PdCu2Si (Amm2)

PdCu2Si was built from NiCu2Si (I4/mmm) by replacing Ni by Pd, then relaxing it anew from a structure of space group Amm2.

Method
The geometry is from r2SCAN (VASP, 500 eV cutoff) under symmetry constraints. Single-point runs followed with RPA@r2SCAN (VASP). Values from PBEsol (VASP) and the machine-learned potential PET-OMat-S follow a separate relaxation.

Computing times, on virtual CPUs of a shared Intel Xeon server
Method | k-points | One run
r2SCAN (VASP) | 10×15×15 | not given
r2SCAN (GPAW) | 10×15×15 | 5.3 min on 8 CPUs
PBEsol (VASP) | 10×15×15 | not given
MN15-L (VASP) | 10×15×15 | not given
RPA@r2SCAN (VASP) | n/a | not given
PET-OMat-S | n/a | under 1 s on 1 CPU
One run is the wall time to compute the 4-atom cell from scratch, at fixed geometry with those k-points, plus any analysis of its bands, orbitals and charges, which differs between methods. The RPA's time for a cell covers about twenty starts of its program, on the primitive cell and several k-meshes, which count as one run.

The RPA's numerical error is about 5 meV per atom in a crystal with a clear gap and 15 in one without, or at times three times that, so it doesn't resolve smaller differences. The Fermi velocity is from interpolated bands, which at times puts it 10 to 20% too low. The density of states is a broadened average over interpolated bands, and can be 20% or more from the value at the Fermi level itself.

Structure
The crystal is orthorhombic (Amm2). Its primitive cell in extended XYZ format, in Å:
4
Lattice="3.8518 0 0 0 1.3757 4.8116 0 -1.3757 4.8116" pbc="T T T"
Si 1.926 0 8.26
Pd 0 0 2.539
Cu 0 0 0.01
Cu 1.926 0 5.737

Properties
Property | r2SCAN | PBEsol | RPA@r2SCAN | PET-OMat-S
Formation energy (eV/atom) | −0.195 | −0.258 | −0.194 | −0.211
Volume per atom (Å³) | 12.75 | 12.58 | n/a | 13.04
Bulk modulus (GPa) | n/a | n/a | n/a | 144
Density of states at E_F (states/eV per atom) | 0.30 | 0.33 | n/a | n/a
Mean Fermi velocity (10⁵ m/s) | 7.1 | 6.6 | n/a | n/a

It has no band gap in r2SCAN, and the states at the Fermi level are mainly Pd d and Cu d.

Stability
At 0 K, PET-OMat-S finds no imaginary vibration in a supercell of 64 atoms. In r2SCAN another structure, of space group I-4m2, lies 14 meV/atom lower. In RPA@r2SCAN (VASP), at the r2SCAN geometry, another structure, of space group I-4m2, lies 22 meV/atom lower.